Crystal record: KNaTa2S6 (Cm)

This crystal was built from KNaNb2O6 (Cm) by replacing O by S, then replacing Nb by Ta.

How was it computed?
PBEsol: plane-wave DFT (GPAW), gave the structure
HSE06: hybrid DFT (VASP), at the PBEsol geometry
Hartree-Fock: Hartree-Fock theory (VASP), at the PBEsol geometry

Computing times, on virtual CPUs of a shared Intel Xeon server
Method | k-points | One run
PBEsol (GPAW) | 4×4×5 | 2.4 min on 2 CPUs
Hartree-Fock (VASP) | 2×2×3 | not given
HSE06 (VASP) | 2×2×3 | not given
One run is the wall time to compute the 10-atom cell from scratch, at fixed geometry with those k-points, plus any analysis of its bands, orbitals and charges, which differs between methods.

The relaxed crystal lies within 0.1 Å of the higher symmetry Cmm2. In a test of crystals so near a higher symmetry, about one in twenty had stopped over 1 meV per atom short of its minimum. The formation energy's elemental references include the S8 molecule. Hartree-Fock is exact exchange with no correlation, and so no screening. Hartree-Fock typically makes a semiconductor's gap 5.9 eV too wide.

Where are the atoms?
The crystal is monoclinic (Cm). Its primitive cell in POSCAR format:
KNaTa2S6
1.0
4.4149 -4.4315 -0.0111
4.4149 4.4315 -0.0111
-0.016 0 5.6721
S Na K Ta
6 1 1 2
Direct
0.1718 0.1718 0.4836
0.838 0.838 0.4814
0.6689 0.3373 0.4692
0.3373 0.6689 0.4692
0.0021 0.5041 0.9692
0.5041 0.0021 0.9692
0.5032 0.5032 0.9858
0.0042 0.0042 0.9944
0.0002 0.5026 0.5767
0.5026 0.0002 0.5767

What does the calculation predict?
Property | Method and value
Band gap (eV) | PBEsol gives 0.22, HSE06 gives 0.73, Hartree-Fock gives 6.47
Formation energy (eV/atom) | PBEsol gives −1.031
Volume per atom (Å³) | PBEsol gives 22.19
Bulk modulus (GPa) | PBEsol gives 36
Shear modulus (GPa) | PBEsol gives 17
Debye temperature from elasticity (K) | PBEsol gives 230

The PBEsol gap is so narrow that the bands may be crossed or inverted. TM in the program VASP has no result, as its relaxation didn't settle in 14 steps. The machine-learned potential SevenNet-l3i5 has no result, as it relaxes the crystal to another structure.

What is known of its stability?
At 0 K, PBEsol finds no imaginary vibration at the zone centre.